Relaxed structures: Ga7AlN2P6

In Ga7AlN2P6, every P atom was replaced by As or Sb. Each began in the structure of Ga7AlN2P6, and the atoms and the lattice relaxed within its symmetry.

Ga7AlN2As6 (R3m), held on the lattice of Ga7AlN2P6, relaxed in PBE:
{"group": "R3m", "cell": {"a": 3.728, "c": 73.345}, "sites": [["Al", "3a", 0, 0, 0.2517], ["As", "3a", 0, 0, 0.0971], ["As", "3a", 0, 0, 0.2193], ["As", "3a", 0, 0, 0.3409], ["As", "3a", 0, 0, 0.4751], ["As", "3a", 0, 0, 0.719], ["As", "3a", 0, 0, 0.9629], ["Ga", "3a", 0, 0, 0.1295], ["Ga", "3a", 0, 0, 0.3733], ["Ga", "3a", 0, 0, 0.5077], ["Ga", "3a", 0, 0, 0.6167], ["Ga", "3a", 0, 0, 0.7514], ["Ga", "3a", 0, 0, 0.8732], ["Ga", "3a", 0, 0, 0.9952], ["N", "3a", 0, 0, 0.5902], ["N", "3a", 0, 0, 0.8468]]}
